Relaxed structures: HfZrC2

One point defect at a time was put into HfZrC2: C vacancy (next to 2 Hf and 4 Zr); C vacancy (next to 4 Hf and 2 Zr). The perfect cell has 32 atoms. Its lattice was held, and the atoms relaxed.

A neutral C vacancy (next to 2 Hf and 4 Zr) in HfZrC2 (P4/mmm), 32-atom cell, relaxed in PBE (VASP):
{"group": "I4/mmm", "cell": {"a": 9.358, "c": 9.355}, "sites": [["C", "2a", 0, 0, 0], ["C", "4c", 0, 0.5, 0], ["C", "8h", 0.2489, 0.2489, 0.5], ["C", "16n", 0, 0.2489, 0.2509], ["Hf", "4d", 0, 0.5, 0.25], ["Hf", "4e", 0, 0, 0.2403], ["Hf", "8f", 0.25, 0.25, 0.25], ["Zr", "8i", 0, 0.2502, 0], ["Zr", "8j", 0, 0.2577, 0.5]]}

A neutral C vacancy (next to 4 Hf and 2 Zr) in HfZrC2 (P4/mmm), 32-atom cell, relaxed in PBE (VASP):
{"group": "I4/mmm", "cell": {"a": 9.358, "c": 9.355}, "sites": [["C", "2b", 0, 0, 0.5], ["C", "4c", 0, 0.5, 0], ["C", "8h", 0.2491, 0.2491, 0], ["C", "16n", 0, 0.249, 0.2487], ["Hf", "8i", 0, 0.2595, 0], ["Hf", "8j", 0, 0.2497, 0.5], ["Zr", "4d", 0, 0.5, 0.25], ["Zr", "4e", 0, 0, 0.2574], ["Zr", "8f", 0.25, 0.25, 0.25]]}
